Relaxed structures: ScCu3Se3

Biaxial strain was applied to ScCu3Se3 in the (0001) plane. Positive strain is tensile. Indices refer to the conventional cell of the ordered crystal (R-3). The atoms and the rest of the lattice relaxed, so that the only stress is the imposed one.

ScCu3Se3 (R-3), relaxed in r2SCAN (VASP):
{"group": "R-3", "cell": {"a": 6.818, "c": 19.321}, "sites": [["Cu", "18f", 0.0007, 0.3481, 0.3721], ["Sc", "6c", 0, 0, 0.1668], ["Se", "18f", 0.0012, 0.6715, 0.4221]]}

ScCu3Se3 (R-3), relaxed in PBEsol (GPAW):
{"group": "R-3", "cell": {"a": 6.755, "c": 18.993}, "sites": [["Cu", "18f", 0.0018, 0.6486, 0.3731], ["Sc", "6c", 0, 0, 0.1672], ["Se", "18f", 0.0003, 0.3228, 0.4231]]}

ScCu3Se3 (R-3), relaxed in vdW-DF-cx (SIESTA):
{"group": "R-3", "cell": {"a": 6.799, "c": 19.337}, "sites": [["Cu", "18f", 0.006, 0.6428, 0.3708], ["Sc", "6c", 0, 0, 0.1676], ["Se", "18f", 0.0008, 0.6823, 0.5746]]}

ScCu3Se3 (R-3), -1.5% biaxial strain in the (0001) plane, relaxed in r2SCAN (VASP):
{"group": "R-3", "cell": {"a": 6.716, "c": 19.51}, "sites": [["Cu", "18f", 0.0022, 0.6513, 0.3711], ["Sc", "6c", 0, 0, 0.1672], ["Se", "18f", 0.0003, 0.3259, 0.4224]]}

ScCu3Se3 (R-3), -1.5% biaxial strain in the (0001) plane, relaxed in PBEsol (GPAW):
{"group": "R-3", "cell": {"a": 6.654, "c": 19.192}, "sites": [["Cu", "18f", 0.005, 0.6472, 0.3718], ["Sc", "6c", 0, 0, 0.1681], ["Se", "18f", 0.0013, 0.6816, 0.5765]]}

ScCu3Se3 (R-3), -1.5% biaxial strain in the (0001) plane, relaxed in vdW-DF-cx (SIESTA):
{"group": "R-3", "cell": {"a": 6.697, "c": 19.568}, "sites": [["Cu", "18f", 0.0116, 0.6422, 0.3694], ["Sc", "6c", 0, 0, 0.1689], ["Se", "18f", 0.0029, 0.6867, 0.5743]]}

ScCu3Se3 (R-3), +1.5% biaxial strain in the (0001) plane, relaxed in r2SCAN (VASP):
{"group": "R-3", "cell": {"a": 6.92, "c": 19.131}, "sites": [["Cu", "18f", 0.0006, 0.3463, 0.3733], ["Sc", "6c", 0, 0, 0.1667], ["Se", "18f", 0.0003, 0.6651, 0.0886]]}

ScCu3Se3 (R-3), +1.5% biaxial strain in the (0001) plane, relaxed in PBEsol (GPAW):
{"group": "R-3", "cell": {"a": 6.857, "c": 18.804}, "sites": [["Cu", "18f", 0.0002, 0.6502, 0.6255], ["Sc", "6c", 0, 0, 0.1667], ["Se", "18f", 0.0013, 0.6744, 0.4227]]}

ScCu3Se3 (R-3), +1.5% biaxial strain in the (0001) plane, relaxed in vdW-DF-cx (SIESTA):
{"group": "R-3", "cell": {"a": 6.901, "c": 19.142}, "sites": [["Cu", "18f", 0.0029, 0.3585, 0.3719], ["Sc", "6c", 0, 0, 0.167], ["Se", "18f", 0.0006, 0.6783, 0.4252]]}

ScCu3Se3 (R-3), +3% biaxial strain in the (0001) plane, relaxed in r2SCAN (VASP):
{"group": "R-3", "cell": {"a": 7.022, "c": 18.962}, "sites": [["Cu", "18f", 0.0003, 0.3448, 0.3742], ["Sc", "6c", 0, 0, 0.1666], ["Se", "18f", 0.0013, 0.67, 0.7551]]}

ScCu3Se3 (R-3), +3% biaxial strain in the (0001) plane, relaxed in PBEsol (GPAW):
{"group": "R-3", "cell": {"a": 6.958, "c": 18.62}, "sites": [["Cu", "18f", 0.0014, 0.6528, 0.6242], ["Sc", "6c", 0, 0, 0.1664], ["Se", "18f", 0.002, 0.6713, 0.4225]]}

ScCu3Se3 (R-3), +3% biaxial strain in the (0001) plane, relaxed in vdW-DF-cx (SIESTA):
{"group": "R-3", "cell": {"a": 7.003, "c": 18.952}, "sites": [["Cu", "18f", 0.0003, 0.6469, 0.3732], ["Sc", "6c", 0, 0, 0.1662], ["Se", "18f", 0.0018, 0.3272, 0.4248]]}

ScCu3Se3 (R-3), +3% biaxial strain in the (0001) plane, other dimensions held, relaxed in r2SCAN (VASP):
{"group": "R-3", "cell": {"a": 7.022, "c": 19.319}, "sites": [["Cu", "18f", 0.0027, 0.3465, 0.3724], ["Sc", "6c", 0, 0, 0.1672], ["Se", "18f", 0.0018, 0.6634, 0.4215]]}

ScCu3Se3 (R-3), +3% biaxial strain in the (0001) plane, other dimensions held, relaxed in PBEsol (GPAW):
{"group": "R-3", "cell": {"a": 6.958, "c": 18.993}, "sites": [["Cu", "18f", 0.0007, 0.6532, 0.6255], ["Sc", "6c", 0, 0, 0.1665], ["Se", "18f", 0.0007, 0.6648, 0.0886]]}

ScCu3Se3 (R-3), +3% biaxial strain in the (0001) plane, other dimensions held, relaxed in vdW-DF-cx (SIESTA):
{"group": "R-3", "cell": {"a": 7.003, "c": 19.335}, "sites": [["Cu", "18f", 0.0015, 0.6478, 0.372], ["Sc", "6c", 0, 0, 0.1667], ["Se", "18f", 0.0014, 0.3289, 0.4245]]}
